Crystal record: Hf3Cr2Sn6 (Pmmn)

The starting structure is that of Hf3V2Ga6 (Pmmn), with V replaced by Cr, and Ga replaced by Sn.

VASP relaxed the atoms and the lattice in PBE, with PBE PAW potentials (Cr_pv, Sn_d, Hf_pv), a 520 eV cutoff, Gaussian smearing of 0.1 eV and 5×3×3 k-points along the computed cell's own vectors. The spins are collinear and spin–orbit coupling is left out, so no moment has an orbital part. An atom's moment is the part within a sphere round it, so the atoms' moments needn't add up to the cell's. In a test, such moments on V to Ni lay typically 0.2 to 0.4 μB from measured ordered moments. In a test, a search of spin orders like the one below ended with antiparallel spins for three in four known antiferromagnets, and with parallel ones for seven in eight ferromagnets.

Computing times, on virtual CPUs of a shared Intel Xeon server
Method | k-points | Work | Runs | Total CPU time
PBE (VASP) | 5×3×3 | 1 cell of 22 atoms, relaxed | 7 | 8.9 h
A total includes any relaxation, mostly from another method's geometry, and further runs for band edges, spin states, other properties or references, whose cells and meshes can differ.

A machine-learned potential finds that the relaxed structure, once disturbed, distorts and gains about 12 meV per atom or more. The atoms moved far, or the cell changed much in shape, as it relaxed. So its bonds may not be those of the starting structure. The PBE formation energy is against the pure elements, each relaxed by the same method, and has no fitted corrections. In a test on known compounds, such values lay typically 0.05 eV per atom from measured enthalpies, and over 0.18 in one case of ten. It doesn't show whether the crystal is stable against other compounds.

The crystal is orthorhombic, Pmmn (No. 59, origin choice 1), with a = 5.868 Å, b = 8.603 Å, c = 9.347 Å. These and the sites are of the conventional cell, and the computed one has 22 atoms.

Element | Site | Position | Spin moment in PBE (μB)
Cr | 4d | 1/4, 1/4, 1/2 | 2.59
Sn | 4e | 0, 0.3301, 0.7433 | −0.01
Sn | 2a | 0, 0, 0.3842 | −0.07
Sn | 2b | 0, 1/2, 0.4030 | −0.07
Sn | 4f | 0.2416, 0, 0.9894 | 0.01
Hf | 4e | 0, 0.2569, 0.1725 | −0.05
Hf | 2a | 0, 0, 0.6937 | −0.18

Property | Method and value
Net spin moment of the 22-atom cell | PBE gives 10.09 μB
Formation energy | PBE gives −0.026 eV/atom
Volume | PBE gives 21.45 Å³ per atom

In PBE the state given has parallel spins, and no gap or one of under 0.1 eV. Its spins started with sizes of 3 μB on Cr. The crystal was first relaxed from a start with parallel spins, and two other patterns of signs were then tried at that geometry. The first state is the one given. The nearest other had antiparallel spins that cancel, and lay 1 meV per atom of Cr above it. So small a difference leaves the true order open. The relaxation kept the symmetry of the atoms and their starting spins. Any distortions of under 0.02 Å were then averaged out.